HfNbSe3Te (P3m1)

HfNbSe3Te was built from HfTaSe3Te (P3m1; itself made from HfSe2 by substitution) by replacing Ta by Nb.

Method
The geometry is from rVV10 (our DFT code, 420 eV cutoff) under symmetry constraints. Single-point runs followed with the hybrid HSE06 (our DFT code). Values from r2SCAN+rVV10 (our DFT code) follow a separate relaxation.

Computing times, on virtual CPUs of a shared Intel Xeon server
Method | k-points | One run
rVV10 (our DFT code) | 12×12×3 | 76 s on 1 CPU
r2SCAN+rVV10 (our DFT code) | 12×12×3 | 1.8 min on 1 CPU
HSE06 (our DFT code) | 11×11×3 | 3.5 min on 8 CPUs
PBEsol+DMFT (w2dynamics) | 10×10×4 | not given
One run is the wall time to compute the 6-atom cell from scratch, at fixed geometry with those k-points, plus any analysis of its bands, orbitals and charges, which differs between methods. DMFT's k-points and times are for primitive cells, which can have fewer atoms, and one run covers its bands and all the iterations of its loop.

HSE06 tends to make a metal's bands too wide and its moments too large, so a GGA is often nearer to measurement. The density of states is a broadened average over interpolated bands, and can be 20% or more from the value at the Fermi level itself. The geometry comes from the rVV10 functional, which tends to make lattice constants too large, by up to about 3%.

Structure
The crystal is trigonal (P3m1). Its primitive cell in JSON:
{"lattice_angstrom": [[3.7163, 0.0, 0.0], [-1.8581, 3.2184, 0.0], [0.0, 0.0, 12.8048]], "species": ["Se", "Se", "Se", "Te", "Hf", "Nb"], "fractional": [[0.6667, 0.3333, 0.1206], [0.0, 0.0, 0.8669], [0.6667, 0.3333, 0.6367], [0.0, 0.0, 0.3674], [0.3333, 0.6667, 0.9936], [0.3333, 0.6667, 0.5148]]}

Properties
Formation energy (eV/atom): rVV10 gives −0.908, r2SCAN+rVV10 gives −1.125
Volume per atom (Å³): rVV10 gives 25.52, r2SCAN+rVV10 gives 24.92
Bulk modulus (GPa): rVV10 gives 37, r2SCAN+rVV10 gives 36
Density of states at E_F (states/eV per atom): rVV10 gives 0.50, HSE06 gives 0.41, r2SCAN+rVV10 gives 0.46

It has no band gap in rVV10, and the states at the Fermi level are mainly Nb d. It has none in HSE06 either. VdW-DF2 in the program VASP disagrees on the volume per atom, giving 28.25 Å³. Dynamical mean-field theory (PBEsol+DMFT in w2dynamics; U = 3 eV and J = 0.48 eV on Nb d; a static U of 3 eV on Se p and 2 eV on Te p) describes the paramagnet at 600 K. Such results depend on U and J, and some true Mott insulators stay metals. The paramagnet is a Fermi liquid. It has a mass enhancement of 1.2 and no large unscreened d moment.

Stability
At 0 K, rVV10 finds no imaginary vibration at the zone centre.